Relaxed structures: Nb5Si3

In Nb5Si3, one Nb atom in 20 (4-fold site) was replaced by Cr, Pb or Bi. All runs used one cell of 32 atoms, in which the atoms and the lattice relaxed.

Nb5Si3 (Fmmm), relaxed in r2SCAN+rVV10:
{"group": "Fmmm", "cell": {"a": 9.291, "b": 9.302, "c": 11.855}, "sites": [["Nb", "8e", 0.25, 0.25, 0], ["Nb", "16m", 0, 0.166, 0.1487], ["Nb", "16n", 0.1667, 0, 0.351], ["Si", "8f", 0.25, 0.25, 0.25], ["Si", "8g", 0.1289, 0, 0], ["Si", "8h", 0, 0.1286, 0.5]]}

Cr substituting for Nb (4-fold site) in Nb5Si3 (Fmmm), 1 in 20, spin-polarized, relaxed in r2SCAN:
{"group": "C2/m", "cell": {"a": 9.25, "b": 11.91, "c": 9.257, "beta": 90.01}, "sites": [["Cr", "2a", 0, 0, 0], ["Nb", "2b", 0, 0.5, 0], ["Nb", "2c", 0, 0, 0.5], ["Nb", "2d", 0, 0.5, 0.5], ["Nb", "8j", 0.0828, 0.1501, 0.2492], ["Nb", "8j", 0.084, 0.3524, 0.7511], ["Nb", "8j", 0.2485, 0.148, 0.5839], ["Nb", "8j", 0.2486, 0.1491, 0.9175], ["Si", "4g", 0, 0.2527, 0], ["Si", "4h", 0, 0.2514, 0.5], ["Si", "4i", 0.1174, 0, 0.7575], ["Si", "4i", 0.1234, 0.5, 0.2497], ["Si", "4i", 0.2419, 0, 0.1179], ["Si", "4i", 0.2491, 0, 0.3768]]}

Cr substituting for Nb (4-fold site) in Nb5Si3 (Fmmm), 1 in 20, spin-polarized, relaxed in PBEsol:
{"group": "C2/m", "cell": {"a": 9.185, "b": 11.84, "c": 9.194, "beta": 90.02}, "sites": [["Cr", "2a", 0, 0, 0], ["Nb", "2b", 0, 0.5, 0], ["Nb", "2c", 0, 0, 0.5], ["Nb", "2d", 0, 0.5, 0.5], ["Nb", "8j", 0.083, 0.1507, 0.2488], ["Nb", "8j", 0.0845, 0.3519, 0.7515], ["Nb", "8j", 0.2483, 0.1496, 0.917], ["Nb", "8j", 0.2483, 0.1484, 0.5846], ["Si", "4g", 0, 0.2526, 0], ["Si", "4h", 0, 0.2515, 0.5], ["Si", "4i", 0.116, 0, 0.7586], ["Si", "4i", 0.1226, 0.5, 0.2496], ["Si", "4i", 0.2407, 0, 0.1167], ["Si", "4i", 0.249, 0, 0.3775]]}

Cr substituting for Nb (4-fold site) in Nb5Si3 (Fmmm), 1 in 20, spin-polarized, relaxed in r2SCAN+rVV10:
{"group": "C2/m", "cell": {"a": 9.232, "b": 11.885, "c": 9.239, "beta": 90.01}, "sites": [["Cr", "2a", 0, 0, 0], ["Nb", "2b", 0, 0.5, 0], ["Nb", "2c", 0, 0, 0.5], ["Nb", "2d", 0, 0.5, 0.5], ["Nb", "8j", 0.0828, 0.1502, 0.2491], ["Nb", "8j", 0.0841, 0.3523, 0.7511], ["Nb", "8j", 0.2485, 0.1481, 0.584], ["Nb", "8j", 0.2485, 0.1492, 0.9175], ["Si", "4g", 0, 0.2528, 0], ["Si", "4h", 0, 0.2514, 0.5], ["Si", "4i", 0.1173, 0, 0.7576], ["Si", "4i", 0.1233, 0.5, 0.2497], ["Si", "4i", 0.2419, 0, 0.1179], ["Si", "4i", 0.2491, 0, 0.3769]]}

Pb substituting for Nb (4-fold site) in Nb5Si3 (Fmmm), 1 in 20, relaxed in r2SCAN:
{"group": "C2/m", "cell": {"a": 9.352, "b": 11.899, "c": 9.356, "beta": 90.07}, "sites": [["Nb", "2b", 0, 0.5, 0], ["Nb", "2c", 0, 0, 0.5], ["Nb", "2d", 0, 0.5, 0.5], ["Nb", "8j", 0.0821, 0.3514, 0.2521], ["Nb", "8j", 0.0842, 0.1503, 0.7464], ["Nb", "8j", 0.2482, 0.3509, 0.9158], ["Nb", "8j", 0.2491, 0.3506, 0.583], ["Pb", "2a", 0, 0, 0], ["Si", "4g", 0, 0.2627, 0], ["Si", "4h", 0, 0.2501, 0.5], ["Si", "4i", 0.1212, 0.5, 0.7491], ["Si", "4i", 0.125, 0, 0.2574], ["Si", "4i", 0.2429, 0.5, 0.1259], ["Si", "4i", 0.2498, 0.5, 0.3794]]}

Pb substituting for Nb (4-fold site) in Nb5Si3 (Fmmm), 1 in 20, relaxed in PBEsol:
{"group": "C2/m", "cell": {"a": 9.296, "b": 11.832, "c": 9.303, "beta": 90.06}, "sites": [["Nb", "2b", 0, 0.5, 0], ["Nb", "2c", 0, 0, 0.5], ["Nb", "2d", 0, 0.5, 0.5], ["Nb", "8j", 0.0826, 0.3508, 0.2522], ["Nb", "8j", 0.0848, 0.1509, 0.7464], ["Nb", "8j", 0.2483, 0.3502, 0.9152], ["Nb", "8j", 0.2492, 0.3501, 0.5834], ["Pb", "2a", 0, 0, 0], ["Si", "4g", 0, 0.2626, 0], ["Si", "4h", 0, 0.2501, 0.5], ["Si", "4i", 0.1204, 0.5, 0.7492], ["Si", "4i", 0.1243, 0, 0.2579], ["Si", "4i", 0.2424, 0.5, 0.1253], ["Si", "4i", 0.2499, 0.5, 0.3802]]}

Pb substituting for Nb (4-fold site) in Nb5Si3 (Fmmm), 1 in 20, relaxed in r2SCAN+rVV10:
{"group": "C2/m", "cell": {"a": 9.333, "b": 11.875, "c": 9.337, "beta": 90.07}, "sites": [["Nb", "2b", 0, 0.5, 0], ["Nb", "2c", 0, 0, 0.5], ["Nb", "2d", 0, 0.5, 0.5], ["Nb", "8j", 0.0823, 0.3513, 0.2521], ["Nb", "8j", 0.0843, 0.1504, 0.7465], ["Nb", "8j", 0.2482, 0.3508, 0.9157], ["Nb", "8j", 0.2491, 0.3505, 0.5832], ["Pb", "2a", 0, 0, 0], ["Si", "4g", 0, 0.2625, 0], ["Si", "4h", 0, 0.2501, 0.5], ["Si", "4i", 0.1211, 0.5, 0.7492], ["Si", "4i", 0.1249, 0, 0.2573], ["Si", "4i", 0.243, 0.5, 0.1257], ["Si", "4i", 0.2498, 0.5, 0.3794]]}

Bi substituting for Nb (4-fold site) in Nb5Si3 (Fmmm), 1 in 20, relaxed in r2SCAN:
{"group": "C2/m", "cell": {"a": 9.389, "b": 11.864, "c": 9.391, "beta": 90.11}, "sites": [["Bi", "2a", 0, 0, 0], ["Nb", "2b", 0, 0.5, 0], ["Nb", "2c", 0, 0, 0.5], ["Nb", "2d", 0, 0.5, 0.5], ["Nb", "8j", 0.0819, 0.3512, 0.2533], ["Nb", "8j", 0.0849, 0.1498, 0.7451], ["Nb", "8j", 0.2475, 0.3514, 0.9152], ["Nb", "8j", 0.2488, 0.3505, 0.583], ["Si", "4g", 0, 0.265, 0], ["Si", "4h", 0, 0.2495, 0.5], ["Si", "4i", 0.1206, 0.5, 0.749], ["Si", "4i", 0.1258, 0, 0.2592], ["Si", "4i", 0.2412, 0.5, 0.1272], ["Si", "4i", 0.2493, 0.5, 0.3802]]}

Bi substituting for Nb (4-fold site) in Nb5Si3 (Fmmm), 1 in 20, relaxed in PBEsol:
{"group": "C2/m", "cell": {"a": 9.334, "b": 11.798, "c": 9.336, "beta": 90.09}, "sites": [["Bi", "2a", 0, 0, 0], ["Nb", "2b", 0, 0.5, 0], ["Nb", "2c", 0, 0, 0.5], ["Nb", "2d", 0, 0.5, 0.5], ["Nb", "8j", 0.0824, 0.3506, 0.2533], ["Nb", "8j", 0.0854, 0.1505, 0.7453], ["Nb", "8j", 0.2475, 0.3505, 0.9145], ["Nb", "8j", 0.2488, 0.35, 0.5834], ["Si", "4g", 0, 0.2643, 0], ["Si", "4h", 0, 0.2494, 0.5], ["Si", "4i", 0.1198, 0.5, 0.749], ["Si", "4i", 0.1252, 0, 0.2597], ["Si", "4i", 0.2407, 0.5, 0.1264], ["Si", "4i", 0.2494, 0.5, 0.381]]}

Bi substituting for Nb (4-fold site) in Nb5Si3 (Fmmm), 1 in 20, relaxed in r2SCAN+rVV10:
{"group": "C2/m", "cell": {"a": 9.368, "b": 11.841, "c": 9.37, "beta": 90.1}, "sites": [["Bi", "2a", 0, 0, 0], ["Nb", "2b", 0, 0.5, 0], ["Nb", "2c", 0, 0, 0.5], ["Nb", "2d", 0, 0.5, 0.5], ["Nb", "8j", 0.0821, 0.3511, 0.2532], ["Nb", "8j", 0.0848, 0.1499, 0.7455], ["Nb", "8j", 0.2478, 0.3513, 0.9152], ["Nb", "8j", 0.2488, 0.3504, 0.5832], ["Si", "4g", 0, 0.2647, 0], ["Si", "4h", 0, 0.2495, 0.5], ["Si", "4i", 0.1205, 0.5, 0.749], ["Si", "4i", 0.1257, 0, 0.2591], ["Si", "4i", 0.2413, 0.5, 0.127], ["Si", "4i", 0.2493, 0.5, 0.3803]]}
